Computed properties of InSbS4 (C2/m)

This crystal was derived from InSbTe4 (C2/m) by replacing Te by S.

We optimised the atoms and lattice with plane-wave PBEsol in our DFT code, keeping the symmetry. We then ran the hybrid HSE06 (VASP) on the result. For comparison we relaxed it with the machine-learned potential PET-OMAD-S and r2SCAN (our DFT code).

Computing times, on virtual CPUs of a shared AMD EPYC server
Method | k-points | One run
PBEsol (our DFT code) | 11×11×11 | 1.7 min on 1 CPU
r2SCAN (our DFT code) | 11×11×11 | 1.7 min on 1 CPU
r2SCAN (GPAW) | 11×11×11 | not given
HSE06 (VASP) | 6×6×6 | not given
PET-OMAD-S | n/a | under 1 s on 1 CPU
One run is the wall time to compute the 6-atom cell from scratch, at fixed geometry with those k-points, plus any analysis of its bands, orbitals and charges, which differs between methods.

The cell's proportions changed by 25% as it relaxed. Spin-orbit coupling is left out of the properties listed below, though the crystal holds Sb. The formation energy's elemental references include the S8 molecule.

Monoclinic, C2/m (No. 12), with a = 13.196 Å, b = 3.664 Å, c = 6.361 Å, β = 117.4°
In 2a (0, 0, 0)
Sb 2d (0, 1/2, 1/2)
S 4i (0.1289, 0, 0.779), 4i (0.6229, 0, 0.299)

In has 6 S at 2.60 to 2.66 Å; Sb has 6 S at 2.48 to 2.57 Å.

Band gap (eV): PBEsol gives 0.46, HSE06 gives 1.30, r2SCAN gives 0.78
Formation energy (eV/atom): PBEsol gives −0.301, PET-OMAD-S gives −0.295, r2SCAN gives −0.407
Volume per atom (Å³): PBEsol gives 22.75, PET-OMAD-S gives 22.85, r2SCAN gives 24.24
Bulk modulus (GPa): PBEsol gives 26, PET-OMAD-S gives 26, r2SCAN gives 25
Harmonic-mean hole mass (m_e): r2SCAN gives 0.82
Shear modulus (GPa): PBEsol gives 17, PET-OMAD-S gives 17, r2SCAN gives 16

In PBEsol the gap is indirect; the valence edge is mainly S p; the conduction edge is mainly S p and Sb s. The hybrid HSE06 in our DFT code has no result, as it relaxes the crystal to another structure.

At 0 K, PBEsol finds no imaginary vibration at the zone centre.